Relaxed structures: MnFe2Ga

Films of MnFe2Ga with (010) faces were cut to different thicknesses. Each has the bulk's composition, and bare surfaces. Indices refer to the conventional cell of the ordered crystal (Immm). The in-plane lattice was held at the bulk's, and all atoms relaxed.

The (010) surface of MnFe2Ga (Immm), 4.0 Å film, spin-polarized, relaxed in PBEsol:
8
Lattice="2.9475 0 0 0 7.8868 0 0 0 14.9896" pbc="T T F"
Mn 1.474 3.943 6.187
Ga 1.474 0 6.573
Fe 0 1.956 6.63
Fe 0 5.931 6.63
Fe 1.474 1.988 8.36
Ga 0 3.943 8.417
Fe 1.474 5.899 8.36
Mn 0 0 8.803

The (010) surface of MnFe2Ga (Immm), 6.0 Å film, spin-polarized, relaxed in PBEsol:
12
Lattice="2.9475 0 0 0 7.8868 0 0 0 16.9791" pbc="T T F"
Ga 1.474 0 6.326
Mn 1.474 3.943 6.349
Fe 0 1.916 6.666
Fe 0 5.97 6.666
Mn 0 0 8.49
Fe 1.474 1.945 8.49
Ga 0 3.943 8.49
Fe 1.474 5.942 8.49
Fe 0 1.916 10.313
Fe 0 5.97 10.313
Mn 1.474 3.943 10.63
Ga 1.474 0 10.653

The (010) surface of MnFe2Ga (Immm), 8.0 Å film, spin-polarized, relaxed in PBEsol:
16
Lattice="2.9475 0 0 0 7.8868 0 0 0 18.9687" pbc="T T F"
Mn 1.474 3.943 6.251
Ga 1.474 0 6.38
Fe 0 1.929 6.695
Fe 0 5.958 6.695
Ga 0 3.943 8.397
Mn 0 0 8.525
Fe 1.474 1.919 8.519
Fe 1.474 5.968 8.519
Fe 0 2.025 10.449
Mn 1.474 3.943 10.443
Fe 0 5.862 10.449
Ga 1.474 0 10.572
Fe 1.474 2.015 12.274
Fe 1.474 5.872 12.274
Ga 0 3.943 12.588
Mn 0 0 12.718
